Crystal record: Ta3NbSe3S3 (Pm)

This crystal was derived from Nb2Se3 (P21/m) by making a 1 + 1 superlattice of Se and S (010) planes, then replacing 75% of the Nb by Ta in an ordered pattern.

Our DFT code relaxed the cell in r2SCAN, with our DFT code's soft PAW datasets, plane waves to 500 eV, Gaussian smearing of 0.1 eV. A copy was also relaxed with the hybrid HSE06 (our DFT code) and PBEsol (our DFT code).

Computing times, on virtual CPUs of a shared AMD EPYC server
Method | k-points | One run
r2SCAN (our DFT code) | 9×5×4 | 1.7 min on 1 CPU
PBEsol (our DFT code) | 9×5×4 | 73 s on 1 CPU
LAK (VASP) | 9×5×4 | not given
HSE06 (our DFT code) | 9×5×4 | 80 s on 6 CPUs
One run is the wall time to compute the 10-atom cell from scratch, at fixed geometry with those k-points, plus any analysis of its bands, orbitals and charges, which differs between methods.

The formation energy's elemental references include the S8 molecule. HSE06 tends to make a metal's bands too wide and its moments too large, so a GGA is often nearer to measurement. The density of states is a broadened average over interpolated bands, and can be 20% or more from the value at the Fermi level itself.

The crystal is monoclinic (Pm). Its primitive cell in POSCAR format:
Ta3NbSe3S3
1.0
0 0 -3.3918
1.5611 -6.2389 0
-9.1255 0.0433 0
S Se Ta Nb
3 3 3 1
Direct
0.25 0.4892 0.6934
0.25 0.25 0.9956
0.25 0.0437 0.3404
0.75 0.5299 0.292
0.75 0.7136 0.0118
0.75 0.9779 0.6612
0.25 0.8781 0.8658
0.75 0.1085 0.1385
0.25 0.6831 0.4968
0.75 0.3259 0.5045

Property | Method and value
Formation energy (eV/atom) | r2SCAN gives −1.038, HSE06 gives −1.027, PBEsol gives −0.977
Volume per atom (Å³) | r2SCAN gives 19.29, HSE06 gives 19.00, PBEsol gives 18.35
Bulk modulus (GPa) | r2SCAN gives 77, PBEsol gives 96
Density of states within 0.4 eV of E_F (states/eV per atom) | r2SCAN gives 0.41, HSE06 gives 0.29, PBEsol gives 0.41
Shear modulus (GPa) | r2SCAN gives 49, PBEsol gives 54

It has no band gap in r2SCAN. It has none in HSE06 either.

At 0 K, PBEsol finds no imaginary vibration at the zone centre. Its r2SCAN energy of mixing from Nb4Se3S3 and Ta4Se3S3 in the Pm structure is −6 meV/atom.